Computed properties of Mn2Ag4GaSi (R-3m)

This crystal was derived from Mn2Ag4GaSn (R-3m; itself made from Ni2MnSn by substitution) by replacing Sn by Si.

Method
Structure relaxed by PBE in the program VASP. Relaxed separately: the machine-learned potential PET-OMat-S.

Computing times, on virtual CPUs of a shared server
Method | k-points | One run
PBE (VASP) | 9×9×9 | not given
SCAN (GPAW) | 9×9×9 | 23 min on 8 CPUs
PET-OMat-S | n/a | under 1 s on 1 CPU
One run is the wall time to compute the 8-atom cell from scratch, at fixed geometry with those k-points, plus any analysis of its bands, orbitals and charges, which differs between methods.

A machine-learned potential finds that this structure, once disturbed, distorts and gains at least 51 meV per atom. The density of states is a broadened average over interpolated bands, and can be 20% or more from the value at the Fermi level itself. The formation energy's elemental references include antiferromagnetic fcc Mn. Bulk Mn2Ag4GaSi was computed with parallel spins. At its relaxed geometry under PBE, one antiparallel start ends about 80 meV per magnetic atom higher, and no other order was tried.

Structure
The crystal is trigonal (R-3m). Its primitive cell in POSCAR format:
Mn2Ag4GaSi
1.0
-4.5315 0 0
2.2658 -3.9244 0
2.2658 1.3081 7.3919
Mn Ga Ag Si
2 1 4 1
Direct
0.5016 0.2508 0.7524
0.4984 0.7492 0.2476
0 0 0
0.7525 0.3762 0.1287
0.2475 0.6238 0.8713
0.7478 0.8739 0.6218
0.2522 0.1261 0.3782
0 0.5 0.5

Properties
Method | Formation energy (eV/atom) | Spin moment per atom (μB) | Volume per atom (Å³) | Density of states at E_F (states/eV per atom)
PBE | 0.183 | 1.02 | 16.43 | 0.33
PET-OMat-S | 0.168 | n/a | 16.39 | n/a

It has no band gap in PBE.

Stability
At 0 K, PET-OMat-S finds almost no stiffness against one strain. In PBE it is unstable against its elements.